Relaxed structures: SiC

Biaxial strain was applied to SiC in the (001) plane. Positive strain is tensile. The atoms and the rest of the lattice relaxed, so that the only stress is the imposed one.

SiC (I-4m2), -2% biaxial strain in the (001) plane, relaxed in PBEsol (VASP):
{"group": "I-4m2", "cell": {"a": 2.9, "c": 24.449}, "sites": [["C", "2c", 0, 0.5, 0.25], ["C", "4e", 0, 0, 0.2146], ["C", "4f", 0, 0.5, 0.0465], ["Si", "2a", 0, 0, 0], ["Si", "4e", 0, 0, 0.4074], ["Si", "4f", 0, 0.5, 0.6666]]}

SiC (I-4m2), -1% biaxial strain in the (001) plane, relaxed in PBEsol (VASP):
{"group": "I-4m2", "cell": {"a": 2.93, "c": 24.269}, "sites": [["C", "2c", 0, 0.5, 0.25], ["C", "4e", 0, 0, 0.2144], ["C", "4f", 0, 0.5, 0.0465], ["Si", "2a", 0, 0, 0], ["Si", "4e", 0, 0, 0.4074], ["Si", "4f", 0, 0.5, 0.6666]]}

SiC (I-4m2), +1% biaxial strain in the (001) plane, relaxed in PBEsol (VASP):
{"group": "I-4m2", "cell": {"a": 2.989, "c": 23.924}, "sites": [["C", "2d", 0, 0.5, 0.75], ["C", "4e", 0, 0, 0.286], ["C", "4f", 0, 0.5, 0.5466], ["Si", "2b", 0, 0, 0.5], ["Si", "4e", 0, 0, 0.0924], ["Si", "4f", 0, 0.5, 0.1667]]}

SiC (I-4m2), +2% biaxial strain in the (001) plane, relaxed in PBEsol (VASP):
{"group": "I-4m2", "cell": {"a": 3.018, "c": 23.655}, "sites": [["C", "2d", 0, 0.5, 0.75], ["C", "4e", 0, 0, 0.2862], ["C", "4f", 0, 0.5, 0.5467], ["Si", "2b", 0, 0, 0.5], ["Si", "4e", 0, 0, 0.0925], ["Si", "4f", 0, 0.5, 0.1667]]}

SiC (I-4m2), +2% biaxial strain in the (001) plane, other dimensions held, relaxed in PBEsol (VASP):
{"group": "I-4m2", "cell": {"a": 3.018, "c": 24.11}, "sites": [["C", "2c", 0, 0.5, 0.25], ["C", "4e", 0, 0, 0.2138], ["C", "4f", 0, 0.5, 0.0465], ["Si", "2a", 0, 0, 0], ["Si", "4e", 0, 0, 0.4076], ["Si", "4f", 0, 0.5, 0.6667]]}
